Monoclinic PtPb3Se2Te2 from first principles

This crystal was modelled from SnGe3Se2Te2 (Pm; itself made from GeSe by substitution) by replacing Ge by Pb, then replacing Sn by Pt.

Our DFT code relaxed the cell in r2SCAN, with our DFT code's soft PAW datasets, plane waves to 500 eV, Gaussian smearing of 0.1 eV. That geometry also served for the hybrid r2SCANh (our DFT code). A copy was also relaxed with PBEsol (our DFT code) and the machine-learned potential SevenNet-0.

Computing times, on virtual CPUs of a shared Intel Xeon (Granite Rapids) server
Method | k-points | One run
r2SCAN (our DFT code) | 8×9×3 | 3.1 min on 4 CPUs
r2SCAN (VASP) | 8×9×3 | not given
PBEsol (our DFT code) | 8×9×3 | 3.7 min on 2 CPUs
r2SCANh (our DFT code) | 5×5×2 | 2.6 min on 8 CPUs
SevenNet-0 | n/a | under 1 s on 1 CPU
One run is the wall time to compute the 8-atom cell from scratch, at fixed geometry with those k-points, plus any analysis of its bands, orbitals and charges, which differs between methods.

An atom moved by 1.0 Å as the cell relaxed, so its bonds may not be those that it was built with. The r2SCANh k-mesh misses a band edge, which was reached by a step of 0.22 eV along the r2SCAN bands. Spin-orbit coupling is left out of the properties listed below, though the crystal holds Pb, Pt and Te.

Band gap (eV): r2SCAN gives 0.19, r2SCANh gives 0.57, PBEsol gives 0.00
Formation energy (eV/atom): r2SCAN gives −0.418, PBEsol gives −0.293, SevenNet-0 gives −0.388
Volume per atom (Å³): r2SCAN gives 30.74, PBEsol gives 29.23, SevenNet-0 gives 30.81
Bulk modulus (GPa): SevenNet-0 gives 29

The tight-binding model GFN1-xTB disagrees on the bulk modulus, giving 69 GPa.

At 0 K, SevenNet-0 finds no imaginary vibration in a supercell of 64 atoms.

The crystal is monoclinic (Pm). Its primitive cell in extended XYZ format, in Å:
8
Lattice="-4.5413 0 -0.2188 0 4.6702 0 -0.6127 0 -11.6248" pbc="T T T"
Pb -3.759 2.335 -10.554
Pb -1.641 0 -7.062
Pb -4.074 2.335 -3.93
Se -2.169 2.335 -1.672
Se -2.21 0 -4.205
Pt -1.421 0 -1.815
Te -1.333 0 -10.89
Te -4.009 2.335 -7.246